Relaxed structures: CsGaSe3

Shear strain was applied to CsGaSe3 between [100] and [010]. The strain is the decrease of the right angle between them, in hundredths of a radian. Indices refer to the conventional cell of the ordered crystal (Cc). Only the atoms relaxed in the strained cells.

CsGaSe3 (Cc), +1.5% shear strain between [100] and [010], relaxed in HSE06 (VASP):
10
Lattice="4.1802 -6.5575 0.0455 4.2819 6.6192 0.0466 -2.9458 -0.022 6.3024" pbc="T T T"
Se 2.338 -0.89 0.244
Se 4.588 2.28 0.758
Ga 2.731 -0.286 2.523
Se 4.78 1.026 2.748
Cs 2.759 4.43 3.176
Se 0.843 0.903 3.394
Se 3.14 -2.227 3.916
Ga 1.259 0.31 5.671
Se 3.332 -0.957 5.894
Cs 1.231 -4.394 6.315

CsGaSe3 (Cc), +1.5% shear strain between [100] and [010], relaxed in PBEsol (VASP):
10
Lattice="3.9733 -6.4191 -0.0006 4.07 6.4795 -0.0007 -2.871 -0.0215 6.2546" pbc="T T T"
Se 2.13 -0.918 0.184
Se 4.342 2.292 0.708
Ga 2.545 -0.295 2.454
Se 4.603 0.996 2.684
Cs 2.625 4.299 3.113
Se 0.672 0.933 3.31
Se 2.926 -2.243 3.842
Ga 1.111 0.318 5.577
Se 3.191 -0.929 5.805
Cs 1.134 -4.264 6.228

CsGaSe3 (Cc), +1.5% shear strain between [100] and [010], relaxed in r2SCAN (VASP):
10
Lattice="4.0398 -6.5734 0.0399 4.1381 6.6353 0.0409 -2.8552 -0.0221 6.2955" pbc="T T T"
Se 2.205 -0.915 0.244
Se 4.405 2.291 0.734
Ga 2.623 -0.284 2.509
Se 4.675 1.028 2.727
Cs 2.709 4.418 3.2
Se 0.759 0.936 3.392
Se 2.989 -2.243 3.884
Ga 1.199 0.309 5.653
Se 3.268 -0.968 5.867
Cs 1.219 -4.378 6.334

CsGaSe3 (Cc), +3% shear strain between [100] and [010], relaxed in HSE06 (VASP):
10
Lattice="4.1294 -6.5267 0.045 4.3328 6.65 0.0472 -2.9458 -0.044 6.3024" pbc="T T T"
Se 2.349 -0.877 0.245
Se 4.576 2.311 0.756
Ga 2.729 -0.27 2.525
Se 4.766 1.065 2.751
Cs 2.791 4.457 3.181
Se 0.831 0.902 3.393
Se 3.151 -2.207 3.92
Ga 1.259 0.317 5.669
Se 3.344 -0.927 5.89
Cs 1.206 -4.384 6.308

CsGaSe3 (Cc), +3% shear strain between [100] and [010], relaxed in PBEsol (VASP):
10
Lattice="3.9249 -6.3889 -0.0006 4.1183 6.5097 -0.0007 -2.871 -0.0431 6.2546" pbc="T T T"
Se 2.14 -0.904 0.185
Se 4.331 2.322 0.705
Ga 2.544 -0.279 2.457
Se 4.591 1.033 2.686
Cs 2.656 4.325 3.119
Se 0.661 0.933 3.308
Se 2.937 -2.223 3.848
Ga 1.111 0.326 5.575
Se 3.202 -0.898 5.802
Cs 1.107 -4.254 6.22

CsGaSe3 (Cc), +3% shear strain between [100] and [010], relaxed in r2SCAN (VASP):
10
Lattice="3.9907 -6.5425 0.0394 4.1872 6.6662 0.0414 -2.8552 -0.0441 6.2955" pbc="T T T"
Se 2.214 -0.898 0.244
Se 4.398 2.321 0.734
Ga 2.621 -0.267 2.51
Se 4.664 1.063 2.731
Cs 2.743 4.446 3.206
Se 0.748 0.939 3.392
Se 2.996 -2.224 3.886
Ga 1.2 0.316 5.651
Se 3.277 -0.942 5.864
Cs 1.19 -4.366 6.327

CsGaSe3 (Cc), +4.5% shear strain between [100] and [010], relaxed in HSE06 (VASP):
10
Lattice="4.0785 -6.4959 0.0444 4.3836 6.6809 0.0477 -2.9458 -0.066 6.3024" pbc="T T T"
Se 2.359 -0.865 0.246
Se 4.562 2.342 0.754
Ga 2.727 -0.254 2.527
Se 4.752 1.102 2.754
Cs 2.825 4.488 3.185
Se 0.817 0.9 3.392
Se 3.163 -2.186 3.925
Ga 1.259 0.323 5.667
Se 3.356 -0.894 5.887
Cs 1.181 -4.375 6.301

CsGaSe3 (Cc), +4.5% shear strain between [100] and [010], relaxed in PBEsol (VASP):
10
Lattice="3.8766 -6.3588 -0.0006 4.1666 6.5399 -0.0007 -2.871 -0.0646 6.2546" pbc="T T T"
Se 2.149 -0.895 0.189
Se 4.308 2.355 0.696
Ga 2.547 -0.266 2.461
Se 4.579 1.074 2.682
Cs 2.692 4.354 3.125
Se 0.647 0.925 3.304
Se 2.96 -2.201 3.86
Ga 1.106 0.33 5.572
Se 3.212 -0.861 5.805
Cs 1.082 -4.245 6.212

CsGaSe3 (Cc), +4.5% shear strain between [100] and [010], relaxed in r2SCAN (VASP):
10
Lattice="3.9415 -6.5116 0.039 4.2364 6.6971 0.0419 -2.8552 -0.0662 6.2955" pbc="T T T"
Se 2.222 -0.883 0.244
Se 4.389 2.351 0.732
Ga 2.618 -0.249 2.513
Se 4.652 1.097 2.734
Cs 2.779 4.476 3.21
Se 0.737 0.941 3.392
Se 3.005 -2.204 3.889
Ga 1.199 0.323 5.651
Se 3.287 -0.914 5.861
Cs 1.162 -4.355 6.319
